Ba2Ag4SnGe3 (Amm2)

This crystal was built from BaAg2Sn2 (I4/mmm) by replacing 75% of the Sn by Ge in an ordered pattern.

Method
Structure relaxed by r2SCAN in a DFT program. Relaxed separately: PBEsol and the machine-learned potential PET-MAD-S 1.6.

Computing times, on virtual CPUs of a shared AMD EPYC server
Method | k-points | One run
r2SCAN | 6×6×5 | 3.3 min on 1 CPU
PBEsol | 6×6×5 | 1.9 min on 1 CPU
HSE06 | 6×6×5 | 2.9 min on 8 CPUs
PET-MAD-S 1.6 | n/a | under 1 s on 1 CPU
One run is the wall time to compute the 10-atom cell from scratch, at fixed geometry with those k-points, plus any analysis of its bands, orbitals and charges, which differs between methods.

The density of states is a broadened average over interpolated bands, and can be 20% or more from the value at the Fermi level itself.

Structure
data_Ba2Ag4SnGe3
_symmetry_space_group_name_H-M 'Amm2'
_symmetry_Int_Tables_number 38
_cell_length_a 6.636
_cell_length_b 6.644
_cell_length_c 10.881
_cell_angle_alpha 90
_cell_angle_beta 90
_cell_angle_gamma 90
loop_
_atom_site_label
_atom_site_fract_x
_atom_site_fract_y
_atom_site_fract_z
Ag1 0.2666 0.2724 0.2473
Ge1 0.5 0 0.1242
Ge2 0 0 0.6207
Sn1 0 0 0.3692
Ge3 0.5 0 0.8947
Ba1 0 0 0.0088
Ba2 0.5 0 0.4934

Properties
Volume per atom (Å³): r2SCAN gives 23.99, PBEsol gives 23.08, PET-MAD-S 1.6 gives 23.90
Bulk modulus (GPa): r2SCAN gives 61, PBEsol gives 66, PET-MAD-S 1.6 gives 58
Density of states within 0.4 eV of E_F (states/eV per atom): r2SCAN gives 0.36, PBEsol gives 0.37
Shear modulus (GPa): r2SCAN gives 32, PBEsol gives 33, PET-MAD-S 1.6 gives 29
Debye temperature from elasticity (K): r2SCAN gives 242, PBEsol gives 246, PET-MAD-S 1.6 gives 231

It has no band gap in r2SCAN. It has none in HSE06 either.

Stability
At 0 K, PBEsol finds no imaginary vibration at the zone centre.